Relaxed structures from a DFT study of Se on N's site in Si3N4 (P31c)

They can include metastable forms and reference structures, such as a clean host or a free molecule. Learned potentials proposed many of the starting structures, and made any amorphous part.

A periodic cell (N95SeSi72, charge +1), relaxed in r2SCAN:
168
Lattice="0 13.4278 0 11.6288 6.7139 0 -3.8763 6.7139 -11.2395" pbc="T T T"
Si -2.258 10.567 -11.236
Si 7.536 19.6 -11.236
Si 2.523 23.598 -11.237
N -2.826 8.89 -11.069
N 1.251 11.327 -11.009
N -2.452 13.406 -11.015
N 5.309 13.405 -11.036
N 1.207 15.58 -11.047
N -2.643 17.996 -11.019
N 1.415 20.123 -11.023
N 5.078 22.274 -11.023
Se 4.766 17.537 -10.893
N 2.717 9.346 -9.709
N -1.665 11.108 -9.701
N 2.861 13.14 -9.705
N -1.153 16.037 -9.718
N 2.142 17.829 -9.714
N 6.74 19.84 -9.694
N -1.042 19.853 -9.713
N 6.061 24.535 -9.718
Si 1.332 12.316 -9.587
Si 6.123 12.841 -9.605
Si -1.614 12.852 -9.595
N 0.013 13.434 -9.597
N 7.765 13.39 -9.593
Si 0.324 15.134 -9.61
N 6.658 15.981 -9.634
Si -2.551 18.991 -9.606
Si 2.233 19.564 -9.594
N 3.871 20.161 -9.558
Si 4.183 21.866 -9.593
Si 8.103 15.067 -9.533
Si 5.222 19.114 -9.38
N 0.015 8.949 -8.751
N 7.761 22.379 -8.753
N 3.892 15.687 -8.683
Si -0.22 7.264 -8.427
Si 1.579 9.608 -8.429
Si -1.323 9.986 -8.418
Si 3.665 13.989 -8.42
Si -2.292 16.309 -8.44
Si 5.482 16.31 -8.374
Si 2.514 16.707 -8.42
Si 7.559 20.704 -8.416
Si 6.406 23.411 -8.445
N -2.577 8.803 -8.201
N 1.211 11.294 -8.209
N -2.441 13.441 -8.212
N 5.31 13.457 -8.219
N 1.251 15.539 -8.219
N -2.652 17.992 -8.221
N 1.42 20.158 -8.208
N 5.13 22.25 -8.215
N 5.152 18.014 -8.083
N -1.015 7.01 -6.894
N 2.191 9.022 -6.903
N -1.156 10.806 -6.893
N 6.591 10.808 -6.922
N 2.846 13.728 -6.9
N -1.68 15.731 -6.912
N 6.089 15.727 -6.861
N 2.709 17.53 -6.889
N 6.731 20.449 -6.9
Si 2.249 7.289 -6.786
Si 0.318 11.725 -6.784
Si 8.067 11.717 -6.814
N 0.005 13.423 -6.785
N 7.763 13.419 -6.791
Si -1.621 14.001 -6.787
Si 6.132 13.994 -6.784
Si 1.319 14.545 -6.793
Si 9.087 14.534 -6.77
N 3.883 20.134 -6.77
Si 5.197 21.263 -6.785
Si 4.181 18.428 -6.714
N 3.866 11.187 -5.949
N 0.004 17.898 -5.942
N 7.75 17.899 -5.922
Si 5.438 10.538 -5.654
Si -0.206 6.155 -5.626
Si 2.521 10.15 -5.627
Si 3.646 12.871 -5.625
Si -1.345 16.862 -5.645
Si 6.406 16.863 -5.592
Si 1.567 17.244 -5.617
Si 9.324 17.242 -5.62
Si 7.533 19.588 -5.618
N 1.429 6.687 -5.401
N 5.081 8.85 -5.411
N 1.244 11.308 -5.401
N 9.004 11.305 -5.442
N 5.289 13.4 -5.413
N 1.208 15.557 -5.409
N 8.96 15.554 -5.398
N 9.176 20.114 -5.409
N 5.114 18.003 -5.347
N -1.163 2.615 -4.115
N -1.025 6.4 -4.1
N 2.71 9.321 -4.1
N 6.058 11.107 -4.131
N 2.844 13.118 -4.088
N 6.601 16.043 -4.067
N 2.177 17.822 -4.084
N 9.951 17.814 -4.096
N 6.719 19.845 -4.093
Si 2.24 6.125 -3.974
N 3.867 6.7 -3.975
Si 4.174 8.398 -3.999
Si 1.314 12.297 -3.977
Si 9.074 12.307 -4.043
Si 6.105 12.844 -3.995
N -0.004 13.42 -3.975
N 7.745 13.414 -3.985
Si 0.308 15.121 -3.992
Si 8.065 15.12 -3.974
Si 5.195 19.023 -3.955
Si 9.998 19.545 -3.993
N -0.001 8.933 -3.118
N 7.752 8.947 -3.08
N 3.878 15.673 -3.139
Si 6.353 9.96 -2.871
Si -0.228 7.247 -2.811
Si 7.526 7.25 -2.806
Si 1.572 9.588 -2.82
Si 9.34 9.585 -2.828
Si 3.647 13.99 -2.822
Si 5.445 16.328 -2.809
Si 2.526 16.695 -2.818
Si 10.281 16.69 -2.82
N 8.948 11.287 -2.667
N 1.413 6.717 -2.585
N 5.108 8.793 -2.619
N 1.213 11.273 -2.599
N 5.291 13.465 -2.606
N 1.247 15.535 -2.609
N 9.004 15.533 -2.596
N 5.098 18.013 -2.575
N 9.157 20.116 -2.608
N 10.082 8.939 -1.372
N 6.431 10.891 -1.411
Si 7.889 11.807 -1.44
N 2.742 4.074 -1.276
N 6.719 7.015 -1.275
N 2.188 9.016 -1.286
N 10.581 13.708 -1.273
N 2.847 13.768 -1.27
N 6.036 15.762 -1.267
N 10.467 17.506 -1.286
Si 4.205 5.014 -1.159
N 3.872 6.709 -1.162
Si 10.015 7.218 -1.21
Si 2.245 7.286 -1.17
Si 5.188 7.83 -1.179
Si 0.321 11.688 -1.172
N 0.016 13.381 -1.171
N 7.718 13.475 -1.196
Si 6.082 14.043 -1.171
Si 1.295 14.534 -1.199
Si 9.068 14.559 -1.169
N 0.043 4.497 -0.322
N 3.835 11.206 -0.318
N 7.754 17.908 -0.316
Si 7.535 6.167 0
Si 10.645 9.88 -0.038
Si 2.514 10.14 -0.007
Si 5.399 10.561 -0.036
Si 3.641 12.89 0
Si 9.322 17.249 -0.01

A periodic cell (N95SeSi72, charge -1), relaxed in r2SCAN:
168
Lattice="0 13.4278 0 11.6288 6.7139 0 -3.8763 6.7139 -11.2395" pbc="T T T"
Si -2.299 10.54 -11.23
Si -1.395 16.86 -11.222
Si 6.384 16.918 -11.158
Si -0.238 19.613 -11.234
Si 7.517 19.593 -11.198
Si 2.539 23.579 -11.229
N 1.142 15.587 -11.06
Se 4.162 16.652 -11.096
N -2.637 8.849 -11.007
N 1.258 11.314 -11.014
N -2.443 13.402 -11.018
N 5.314 13.438 -11.036
N -2.676 18.005 -10.99
N 1.414 20.115 -11.024
N 5.078 22.264 -11.029
N 2.733 9.318 -9.703
N -1.68 11.121 -9.694
N 2.861 13.141 -9.702
N -1.168 16.047 -9.692
N 2.014 17.83 -9.669
Si 5.338 18.966 -9.703
N -1.037 19.857 -9.702
N 6.792 19.94 -9.661
N 6.059 24.553 -9.716
Si 1.329 12.314 -9.594
Si -1.626 12.857 -9.592
Si 6.125 12.867 -9.606
N 0.01 13.431 -9.594
N 7.759 13.432 -9.585
Si 0.307 15.137 -9.603
Si 8.099 15.13 -9.58
N 6.655 16.047 -9.638
Si -2.56 19.024 -9.589
Si 2.255 19.549 -9.597
N 3.904 20.082 -9.611
Si 4.2 21.79 -9.604
N 0.014 8.962 -8.739
N 7.776 22.425 -8.708
N 3.865 15.669 -8.591
Si -0.214 7.276 -8.427
Si 1.588 9.604 -8.429
Si -1.335 9.994 -8.421
Si 3.655 13.976 -8.397
Si -2.284 16.345 -8.406
Si 5.47 16.334 -8.398
Si 2.486 16.72 -8.404
Si 7.574 20.745 -8.391
Si 6.4 23.427 -8.442
N -2.595 8.822 -8.197
N 1.222 11.296 -8.208
N -2.423 13.475 -8.195
N 5.304 13.456 -8.21
N 1.236 15.532 -8.207
N -2.64 18.03 -8.191
N 5.119 18.019 -8.219
N 1.435 20.187 -8.217
N 5.134 22.251 -8.227
N -1.013 7.028 -6.888
N 2.19 9.033 -6.89
N -1.148 10.812 -6.886
N 6.586 10.83 -6.92
N 2.83 13.707 -6.884
N 6.091 15.747 -6.871
N -1.672 15.754 -6.881
N 2.708 17.56 -6.889
N 6.752 20.478 -6.872
Si 2.256 7.298 -6.791
Si 0.324 11.73 -6.781
Si 8.067 11.738 -6.786
N 0.009 13.428 -6.77
N 7.76 13.438 -6.777
Si -1.612 14.019 -6.771
Si 6.129 14.018 -6.785
Si 1.318 14.55 -6.778
Si 9.084 14.555 -6.775
Si 4.208 18.452 -6.812
N 3.887 20.151 -6.79
Si 5.205 21.265 -6.801
N 3.864 11.194 -5.944
N 0.004 17.913 -5.925
N 7.765 17.918 -5.918
Si 5.437 10.544 -5.658
Si -0.212 6.171 -5.615
Si 2.52 10.158 -5.616
Si 3.65 12.876 -5.612
Si -1.348 16.883 -5.609
Si 6.413 16.881 -5.61
Si 1.575 17.262 -5.612
Si 9.334 17.258 -5.61
Si 7.544 19.607 -5.604
N 1.431 6.698 -5.402
N 5.074 8.858 -5.422
N 1.244 11.316 -5.388
N 8.997 11.323 -5.402
N 5.29 13.417 -5.41
N 1.211 15.572 -5.399
N 8.971 15.57 -5.391
N 5.132 18.041 -5.406
N 9.188 20.13 -5.39
N 6.063 11.12 -4.152
N -1.16 2.635 -4.089
N -1.024 6.41 -4.083
N 2.713 9.331 -4.088
N 2.851 13.123 -4.078
N 6.607 16.063 -4.077
N 2.187 17.831 -4.079
N 9.942 17.831 -4.074
N 6.733 19.854 -4.075
Si 2.249 6.134 -3.978
N 3.877 6.707 -3.986
Si 4.181 8.405 -4.003
Si 1.317 12.31 -3.963
Si 9.069 12.313 -3.979
Si 6.114 12.853 -3.99
N 0.003 13.436 -3.963
N 7.748 13.43 -3.978
Si 0.312 15.144 -3.967
Si 8.068 15.13 -3.972
Si 5.203 19.025 -3.976
Si 10.001 19.57 -3.962
N -0.001 8.948 -3.126
N 3.886 15.684 -3.13
N 7.751 8.99 -3.045
Si 6.334 10.007 -2.855
Si -0.217 7.26 -2.8
Si 7.533 7.288 -2.788
Si 1.57 9.598 -2.806
Si 9.367 9.612 -2.762
Si 3.654 14 -2.811
Si 5.459 16.32 -2.804
Si 2.534 16.708 -2.804
Si 10.275 16.69 -2.804
N 1.428 6.736 -2.595
N 5.116 8.794 -2.627
N 1.21 11.286 -2.584
N 8.956 11.31 -2.589
N 5.302 13.494 -2.618
N 1.273 15.539 -2.601
N 9.002 15.521 -2.584
N 5.095 18.01 -2.589
N 9.178 20.179 -2.583
N 6.262 11.032 -1.477
N 10.2 9.021 -1.35
N 2.73 4.091 -1.269
N 6.706 7.002 -1.275
N 2.17 9.021 -1.27
Si 7.901 11.665 -1.254
N 10.619 13.736 -1.267
N 2.856 13.76 -1.277
N 6.073 15.74 -1.27
N 10.466 17.512 -1.277
Si 4.2 5.011 -1.163
N 3.874 6.707 -1.17
Si 2.243 7.284 -1.162
Si 10.052 7.322 -1.182
Si 5.182 7.834 -1.181
Si 0.312 11.712 -1.156
N 0.029 13.404 -1.155
N 7.75 13.394 -1.158
Si 6.116 13.999 -1.169
Si 9.076 14.515 -1.16
Si 1.315 14.562 -1.164
N 0.013 4.491 -0.296
N 3.78 11.214 -0.305
N 7.759 17.912 -0.302
Si 7.545 6.18 -0.001
Si 5.349 10.579 -0.041
Si 9.322 17.24 0

A periodic cell (N95SeSi72, charge -3), relaxed in r2SCAN:
168
Lattice="0 13.4278 0 11.6288 6.7139 0 -3.8763 6.7139 -11.2395" pbc="T T T"
Si -2.311 10.514 -11.234
Se 4.018 16.23 -11.166
Si -1.324 16.845 -11.22
Si -0.209 19.564 -11.238
Si 2.524 23.589 -11.237
Si 5.445 23.965 -11.236
N 5.34 13.359 -11.051
N 1.086 15.545 -11.055
Si 6.323 16.906 -11.089
N -2.615 8.816 -10.994
N 1.247 11.327 -11.027
N -2.452 13.395 -11.027
N -2.629 17.986 -11.003
N 1.405 20.146 -11.025
N 5.085 22.285 -11.022
Si 5.159 18.801 -9.984
N 6.69 19.849 -9.759
N 2.723 9.347 -9.706
N -1.681 11.1 -9.699
N 2.856 13.13 -9.705
N -1.191 16.021 -9.679
N -1.03 19.826 -9.699
N 6.065 24.536 -9.705
Si 1.318 12.311 -9.602
Si -1.644 12.835 -9.601
Si 6.134 12.844 -9.602
N -0.011 13.414 -9.584
N 7.777 13.386 -9.581
Si 0.287 15.121 -9.593
Si 8.104 15.086 -9.579
N 6.653 15.95 -9.618
N 2.03 17.849 -9.619
Si -2.544 18.984 -9.586
Si 2.244 19.569 -9.603
N 3.857 20.131 -9.586
Si 4.183 21.792 -9.61
N 0.005 8.951 -8.734
N 7.74 22.367 -8.73
N 3.84 15.633 -8.478
Si 7.484 20.659 -8.478
Si -0.226 7.26 -8.426
Si 1.58 9.598 -8.434
Si -1.345 9.978 -8.425
Si 3.641 13.95 -8.381
Si -2.324 16.3 -8.407
Si 5.444 16.31 -8.431
Si 2.49 16.719 -8.384
Si 6.393 23.402 -8.438
N 5.02 17.986 -8.333
N -2.593 8.799 -8.195
N 1.207 11.29 -8.214
N -2.476 13.441 -8.219
N 5.295 13.427 -8.207
N 1.22 15.525 -8.2
N -2.661 17.99 -8.184
N 1.412 20.185 -8.208
N 5.11 22.259 -8.222
N -1.03 7.01 -6.885
N 2.18 9.03 -6.89
N -1.158 10.801 -6.89
N 6.589 10.805 -6.911
N 2.793 13.659 -6.878
N -1.711 15.734 -6.87
N 6.09 15.742 -6.882
N 2.682 17.566 -6.869
Si 4.194 18.447 -6.876
N 6.713 20.433 -6.913
Si 2.239 7.289 -6.794
Si 0.311 11.724 -6.788
Si 8.062 11.721 -6.765
N -0.024 13.419 -6.777
N 7.749 13.423 -6.779
Si -1.656 13.999 -6.793
Si 6.119 14.012 -6.788
Si 1.296 14.539 -6.777
Si 9.071 14.541 -6.77
N 3.866 20.144 -6.788
Si 5.183 21.253 -6.816
N 3.868 11.18 -5.936
N -0.023 17.896 -5.913
N 7.757 17.907 -5.924
Si -0.235 6.156 -5.605
Si 2.518 10.151 -5.617
Si 5.444 10.53 -5.642
Si 3.644 12.862 -5.607
Si -1.378 16.864 -5.584
Si 6.4 16.871 -5.626
Si 1.555 17.257 -5.605
Si 9.325 17.251 -5.612
Si 7.519 19.596 -5.628
N 5.129 18.049 -5.454
N 1.41 6.694 -5.401
N 5.079 8.843 -5.425
N 1.235 11.308 -5.395
N 8.978 11.313 -5.365
N 5.282 13.41 -5.411
N 1.191 15.562 -5.393
N 8.962 15.564 -5.391
N 9.163 20.119 -5.401
N -1.176 2.636 -4.055
N -1.04 6.405 -4.077
N 2.72 9.331 -4.087
N 6.06 11.122 -4.14
N 2.836 13.116 -4.081
N 6.594 16.063 -4.085
N 2.166 17.833 -4.072
N 9.945 17.835 -4.085
N 6.72 19.862 -4.097
Si 2.24 6.139 -3.981
N 3.87 6.718 -3.989
Si 4.202 8.416 -3.988
Si 1.304 12.305 -3.969
Si 6.111 12.853 -3.975
N -0.011 13.432 -3.968
N 7.743 13.429 -3.994
Si 0.291 15.143 -3.953
Si 8.06 15.127 -3.965
Si 5.19 19.028 -4.009
Si 9.983 19.573 -3.969
Si 9.051 12.291 -3.904
N 3.862 15.681 -3.15
N 0.005 8.95 -3.137
N 7.756 9.004 -3.054
Si -0.231 7.263 -2.804
Si 7.522 7.304 -2.8
Si 1.577 9.593 -2.805
Si 6.375 10.068 -2.79
Si 3.638 13.996 -2.813
Si 5.435 16.32 -2.817
Si 2.52 16.703 -2.803
Si 10.286 16.702 -2.811
Si 9.357 9.647 -2.689
N 1.418 6.741 -2.598
N 5.136 8.821 -2.611
N 1.209 11.279 -2.591
N 5.281 13.522 -2.635
N 1.272 15.519 -2.595
N 9.008 15.558 -2.599
N 5.069 18.012 -2.625
N 9.167 20.177 -2.587
N 8.962 11.332 -2.484
N 6.307 11.144 -1.46
N 2.733 4.073 -1.268
N 6.678 6.951 -1.307
N 2.179 9.017 -1.273
N 10.226 9.008 -1.323
N 7.715 13.518 -1.256
N 2.854 13.723 -1.277
N 10.604 13.745 -1.28
N 6.015 15.774 -1.272
N 10.477 17.508 -1.274
Si 4.192 5.008 -1.182
N 3.861 6.699 -1.187
Si 2.238 7.283 -1.165
Si 10.052 7.315 -1.177
Si 5.175 7.826 -1.182
N 0.032 13.386 -1.157
Si 6.109 14.025 -1.183
Si 1.32 14.539 -1.156
Si 9.052 14.552 -1.17
Si 0.329 11.698 -1.149
Si 7.97 11.73 -0.964
N 0.023 4.453 -0.306
N 3.874 11.168 -0.265
N 7.753 17.911 -0.306
Si 7.545 6.182 -0.011
Si 5.526 10.513 -0.006
Si 11.396 12.845 0

A periodic cell (N95SeSi72, charge -2, atomic moments summing to 0.5 μB), relaxed in r2SCAN:
168
Lattice="0 13.4278 0 11.6288 6.7139 0 -3.8763 6.7139 -11.2395" pbc="T T T"
Si -2.319 10.527 -11.232
Si -1.367 16.848 -11.218
Si 6.356 16.828 -11.152
Si -0.232 19.596 -11.233
Si 7.512 19.57 -11.229
Si 2.525 23.587 -11.237
Si 5.446 23.961 -11.237
N 5.332 13.383 -11.05
N 1.134 15.573 -11.052
Se 4.145 16.334 -11.144
N -2.627 8.829 -11.005
N 1.247 11.323 -11.023
N -2.455 13.388 -11.027
N -2.656 17.988 -10.993
N 1.403 20.134 -11.023
N 5.081 22.278 -11.021
Si 5.192 18.917 -9.855
N 2.721 9.343 -9.705
N -1.688 11.108 -9.698
N 2.859 13.136 -9.704
N -1.179 16.029 -9.686
N 2.044 17.844 -9.652
N -1.037 19.839 -9.695
N 6.714 19.873 -9.724
N 6.061 24.54 -9.706
Si 1.323 12.314 -9.601
Si -1.638 12.843 -9.598
Si 6.13 12.85 -9.604
N -0.004 13.423 -9.593
N 7.769 13.402 -9.582
Si 0.301 15.129 -9.599
Si 8.113 15.098 -9.576
N 6.672 15.993 -9.619
Si -2.554 18.997 -9.584
Si 2.236 19.568 -9.597
N 3.859 20.134 -9.586
Si 4.185 21.814 -9.603
N 0.008 8.957 -8.736
N 7.75 22.383 -8.728
N 3.852 15.646 -8.517
Si -0.227 7.269 -8.42
Si 1.581 9.605 -8.43
Si -1.342 9.985 -8.424
Si 3.648 13.958 -8.384
Si -2.312 16.315 -8.409
Si 5.458 16.318 -8.422
Si 2.492 16.718 -8.398
Si 7.514 20.688 -8.445
Si 6.398 23.414 -8.433
N 5.05 18 -8.3
N -2.589 8.804 -8.193
N 1.209 11.296 -8.213
N 5.3 13.436 -8.208
N -2.46 13.453 -8.213
N 1.227 15.531 -8.205
N -2.656 18.003 -8.183
N 1.415 20.184 -8.207
N 5.12 22.259 -8.219
N -1.025 7.014 -6.881
N 2.184 9.032 -6.89
N -1.154 10.806 -6.891
N 6.591 10.812 -6.904
N 2.809 13.679 -6.878
N -1.698 15.738 -6.879
N 6.09 15.746 -6.878
N 2.694 17.564 -6.884
N 6.723 20.445 -6.9
Si 2.243 7.293 -6.789
Si 0.316 11.728 -6.785
Si 8.067 11.725 -6.765
N -0.012 13.425 -6.778
N 7.753 13.426 -6.775
Si -1.64 14.004 -6.786
Si 6.123 14.014 -6.787
Si 1.305 14.545 -6.779
Si 9.076 14.543 -6.768
Si 4.199 18.451 -6.849
N 3.872 20.149 -6.791
Si 5.191 21.26 -6.805
N 3.87 11.186 -5.932
N -0.012 17.901 -5.919
N 7.76 17.909 -5.924
Si -0.228 6.158 -5.604
Si 2.521 10.154 -5.615
Si 5.444 10.536 -5.635
Si 3.649 12.868 -5.606
Si -1.367 16.87 -5.599
Si 6.406 16.874 -5.617
Si 9.328 17.25 -5.615
Si 1.565 17.259 -5.613
Si 7.525 19.597 -5.619
N 1.417 6.694 -5.398
N 5.082 8.848 -5.418
N 1.24 11.312 -5.394
N 8.985 11.314 -5.368
N 5.289 13.414 -5.407
N 1.203 15.566 -5.397
N 8.964 15.564 -5.39
N 5.13 18.044 -5.437
N 9.17 20.12 -5.401
N -1.17 2.632 -4.078
N -1.033 6.401 -4.073
N 2.72 9.329 -4.087
N 6.068 11.121 -4.129
N 2.841 13.119 -4.079
N 6.598 16.059 -4.081
N 2.177 17.831 -4.079
N 9.945 17.829 -4.086
N 6.722 19.856 -4.09
Si 2.246 6.136 -3.979
N 3.874 6.716 -3.984
Si 4.199 8.415 -3.987
Si 1.31 12.304 -3.965
Si 6.116 12.853 -3.977
N -0.007 13.431 -3.968
N 7.749 13.426 -3.978
Si 0.3 15.141 -3.964
Si 8.063 15.125 -3.967
Si 5.192 19.025 -3.996
Si 9.989 19.566 -3.974
Si 9.06 12.291 -3.915
N 0.001 8.947 -3.132
N 3.874 15.68 -3.139
N 7.76 8.994 -3.043
Si -0.225 7.261 -2.802
Si 7.525 7.293 -2.798
Si 1.574 9.591 -2.809
Si 6.373 10.05 -2.796
Si 3.647 13.995 -2.811
Si 5.446 16.319 -2.809
Si 2.528 16.704 -2.806
Si 10.279 16.695 -2.811
Si 9.369 9.626 -2.724
N 1.422 6.736 -2.596
N 5.133 8.82 -2.609
N 1.212 11.277 -2.587
N 5.289 13.498 -2.62
N 1.276 15.524 -2.604
N 9.002 15.543 -2.592
N 5.076 18.009 -2.61
N 9.166 20.16 -2.592
N 8.973 11.315 -2.501
N 10.26 8.978 -1.37
N 6.323 11.075 -1.421
N 2.719 4.088 -1.27
N 6.689 6.97 -1.295
N 2.172 9.018 -1.272
N 2.852 13.741 -1.277
N 10.609 13.744 -1.274
N 6.042 15.756 -1.271
N 10.472 17.505 -1.277
Si 4.19 5.012 -1.175
N 3.866 6.708 -1.174
Si 2.237 7.283 -1.165
Si 10.057 7.289 -1.193
Si 5.181 7.833 -1.18
Si 0.322 11.693 -1.152
N 0.036 13.38 -1.159
N 7.733 13.464 -1.206
Si 6.118 14.008 -1.176
Si 1.313 14.546 -1.166
Si 9.057 14.538 -1.165
Si 8.008 11.682 -1.001
N -0.012 4.459 -0.292
N 3.817 11.195 -0.281
N 7.754 17.909 -0.306
Si 7.544 6.177 -0.009
Si 5.417 10.566 -0.02

A periodic cell (N95SeSi72, atomic moments summing to 0.5 μB), relaxed in r2SCAN:
168
Lattice="0 13.4278 0 11.6288 6.7139 0 -3.8763 6.7139 -11.2395" pbc="T T T"
Si -2.264 10.548 -11.232
Si 3.669 12.893 -11.222
Si -1.36 16.856 -11.235
Si -0.228 19.604 -11.237
Si 2.529 23.62 -11.23
N -2.734 8.867 -11.043
N 1.255 11.342 -11.003
N -2.453 13.405 -11.015
N 5.318 13.418 -11.02
N 1.186 15.556 -11.029
Se 4.719 17.677 -11.008
N -2.64 18.002 -11.013
N 1.411 20.141 -11.006
N 5.096 22.292 -11.016
N 2.724 9.359 -9.707
N -1.667 11.111 -9.701
N 2.867 13.142 -9.687
N -1.155 16.035 -9.707
N 6.654 16 -9.661
N 2.13 17.828 -9.699
N 6.743 19.847 -9.693
N -1.036 19.854 -9.71
N 6.073 24.547 -9.71
Si 1.335 12.323 -9.579
Si -1.618 12.849 -9.595
Si 6.132 12.854 -9.586
N 0.007 13.428 -9.582
N 7.771 13.406 -9.594
Si 0.318 15.125 -9.59
Si 8.109 15.088 -9.556
Si -2.549 19.003 -9.603
Si 2.235 19.565 -9.592
Si 4.188 21.873 -9.595
N 3.866 20.176 -9.542
Si 5.217 19.112 -9.413
N 0.019 8.957 -8.748
N 3.899 15.684 -8.697
N 7.766 22.379 -8.75
Si -0.215 7.271 -8.431
Si 1.585 9.613 -8.426
Si -1.324 9.991 -8.42
Si 3.681 13.99 -8.402
Si -2.292 16.314 -8.435
Si 5.486 16.314 -8.393
Si 2.523 16.703 -8.422
Si 7.562 20.703 -8.417
Si 6.414 23.414 -8.442
N -2.584 8.816 -8.202
N 1.222 11.298 -8.202
N -2.437 13.443 -8.207
N 5.322 13.456 -8.192
N 1.262 15.529 -8.209
N -2.653 17.996 -8.224
N 1.423 20.162 -8.204
N 5.136 22.255 -8.216
N 5.153 18.016 -8.105
N -1.008 7.019 -6.898
N 2.198 9.025 -6.901
N -1.149 10.82 -6.899
N 6.599 10.806 -6.918
N 2.881 13.738 -6.871
N -1.672 15.733 -6.912
N 6.086 15.727 -6.862
N 2.722 17.522 -6.887
N 6.738 20.452 -6.898
Si 2.26 7.291 -6.791
Si 0.328 11.729 -6.779
Si 8.072 11.725 -6.812
N 0.019 13.428 -6.777
N 7.775 13.425 -6.799
Si -1.61 14.003 -6.785
Si 1.344 14.542 -6.777
Si 9.09 14.544 -6.773
N 3.889 20.129 -6.777
Si 5.2 21.258 -6.794
Si 6.139 13.987 -6.737
Si 4.193 18.426 -6.728
N 3.868 11.19 -5.959
N 0.018 17.899 -5.951
N 7.759 17.909 -5.927
Si 5.433 10.53 -5.66
Si -0.189 6.16 -5.639
Si 2.528 10.156 -5.626
Si 3.704 12.876 -5.594
Si -1.332 16.863 -5.646
Si 6.415 16.866 -5.598
Si 1.577 17.244 -5.617
Si 9.335 17.259 -5.625
Si 7.54 19.594 -5.614
N 9.028 11.313 -5.457
N 1.444 6.688 -5.408
N 5.069 8.839 -5.424
N 1.246 11.306 -5.393
N 1.219 15.559 -5.399
N 8.98 15.578 -5.407
N 5.124 18.008 -5.356
N 9.186 20.119 -5.404
N 5.354 13.36 -5.344
N -0.984 6.412 -4.112
N 2.716 9.324 -4.098
N 6.031 11.044 -4.132
Si 9.123 12.316 -4.059
N 2.858 13.117 -4.08
N -1.155 16.039 -4.117
N 6.615 16.058 -4.066
N 2.174 17.823 -4.081
N 9.961 17.824 -4.096
N 6.727 19.842 -4.086
Si 2.241 6.125 -3.975
N 3.866 6.692 -3.985
Si 4.172 8.386 -4.008
Si 1.329 12.302 -3.974
N 0.007 13.423 -3.969
N 7.822 13.446 -4.038
Si 0.315 15.125 -3.983
Si 8.088 15.138 -3.982
Si 5.199 19.023 -3.96
Si 10.008 19.553 -3.984
Si 6.213 12.76 -3.851
N 0.01 8.945 -3.115
N 7.762 8.94 -3.082
N 3.877 15.685 -3.144
Si 6.336 9.916 -2.865
Si 7.537 7.249 -2.796
Si -0.218 7.259 -2.811
Si 1.583 9.595 -2.814
Si 9.345 9.606 -2.828
Si 3.66 13.998 -2.82
Si 5.448 16.335 -2.814
Si 2.526 16.7 -2.813
Si 10.292 16.702 -2.816
N 9.011 11.299 -2.685
N 1.423 6.726 -2.586
N 5.106 8.741 -2.626
N 1.224 11.28 -2.592
N 5.291 13.502 -2.573
N 1.25 15.539 -2.599
N 9.016 15.554 -2.595
N 5.095 18.02 -2.577
N 9.169 20.115 -2.595
Si 7.688 11.911 -1.731
N 10.077 8.951 -1.365
N 6.4 10.786 -1.381
N 2.739 4.077 -1.272
N 6.728 7.015 -1.262
N 2.193 9.02 -1.278
N 10.589 13.723 -1.277
N 2.855 13.759 -1.274
N 6.017 15.802 -1.256
N 10.477 17.52 -1.282
Si 4.202 5.011 -1.157
N 3.869 6.701 -1.155
Si 10.024 7.234 -1.197
Si 2.247 7.287 -1.166
Si 5.187 7.816 -1.167
Si 0.33 11.701 -1.168
N 0.025 13.393 -1.165
N 7.703 13.54 -1.163
Si 1.313 14.541 -1.183
Si 9.068 14.571 -1.166
Si 6.075 14.089 -1.144
N 0.04 4.487 -0.313
N 3.839 11.202 -0.294
N 7.765 17.922 -0.304
Si 10.524 9.959 -0.041
Si 5.397 10.53 -0.014
Si 11.407 12.883 0
Si 9.334 17.262 -0.002
